Crystal record: Mg2Hg3Zn3Se8 (P3m1)

Mg2Hg3Zn3Se8 was built from Mg2Hg3Zn3S8 (P3m1; itself made from ZnS by substitution) by replacing S by Se.

Method
r2SCAN: meta-GGA DFT (our DFT code), gave the structure
HSE06: hybrid DFT (our DFT code), relaxed for itself

Computing times, on virtual CPUs of a shared AMD EPYC server
Method | k-points | One run
r2SCAN (our DFT code) | 7×7×1 | 1.7 min on 1 CPU
r2SCAN+D3(BJ) (our DFT code) | 7×7×1 | 67 s on 2 CPUs
MS0 (VASP) | 7×7×1 | not given
B1WC (VASP) | 4×4×1 | not given
HSE06 (our DFT code) | 4×4×1 | 1.7 min on 2 CPUs
One run is the wall time to compute the 16-atom cell from scratch, at fixed geometry with those k-points, plus any analysis of its bands, orbitals and charges, which differs between methods. Semilocal runs correct the energies, forces and stresses of HSE06 (our DFT code) for a coarse k-mesh, and a single run's time leaves them out.

In a related crystal, the mean lattice thermal conductivity at 300 K still moved with a new fit of force constants to other supercells, with denser k-meshes, and a denser mesh of phonons. Spin-orbit coupling is left out of the properties listed below, though the crystal holds Hg. For the thermal conductivity, force constants were fitted to randomly displaced supercells, with k-meshes of their own, for the phonons' Boltzmann equation with three-phonon, four-phonon and isotope scattering. The crystal is perfect, ordered and at its 0 K volume, and conduction and scattering by electrons are left out. With r2SCAN or PBEsol, half of about 90 measured crystals came within a fifth and nine in ten within a factor of 2, not counting the softest and most anharmonic, for which no value is given. Heat that tunnels between modes is added, by Wigner's formula. Where a gap was too narrow for Born charges, long-range dipole forces are left out, which in tests changed a value by up to about 10%. Where vibrations are sensitive to thermal motion, as here, PBEsol has typically come out a sixth too low. A random alloy can conduct several times less than an ordered one, and tens of times less if its masses differ widely. The HSE06 k-mesh is coarse, which can put its gap about 0.05 eV off.

Structure
data_Mg2Hg3Zn3Se8
_symmetry_space_group_name_H-M 'P3m1'
_symmetry_Int_Tables_number 156
_cell_length_a 4.181
_cell_length_b 4.181
_cell_length_c 27.6
_cell_angle_alpha 90
_cell_angle_beta 90
_cell_angle_gamma 120
loop_
_atom_site_label
_atom_site_fract_x
_atom_site_fract_y
_atom_site_fract_z
Mg1 0.3333 0.6667 0.1266
Mg2 0.3333 0.6667 0.3855
Se1 0 0 0.0963
Se2 0.3333 0.6667 0.22
Se3 0 0 0.3551
Se4 0.3333 0.6667 0.4791
Se5 0 0 0.5956
Se6 0.3333 0.6667 0.7116
Se7 0 0 0.827
Se8 0.3333 0.6667 0.9613
Zn1 0 0 0.5064
Zn2 0.3333 0.6667 0.6224
Zn3 0 0 0.738
Hg1 0 0 0.0002
Hg2 0 0 0.2592
Hg3 0.3333 0.6667 0.8656

Stability
At 0 K, r2SCAN finds no imaginary vibration at the zone centre, though the machine-learned potential PET-OMAD-S+D3(BJ) finds a vibration that is very soft or unstable.

Properties
Property | r2SCAN | HSE06
Band gap (eV) | 0.40 | 0.88
Formation energy (eV/atom) | −0.747 | −0.774
Volume per atom (Å³) | 26.12 | 26.31
Mean lattice thermal conductivity at 300 K (W/(m K)) | 1.12 | n/a

In r2SCAN the valence edge is mainly Se p; the conduction edge is mainly Hg s and Se s. LDA in the program VASP disagrees on the band gap, giving 0.00 eV. PBEsol in our DFT code disagrees on the band gap, giving 0.00 eV.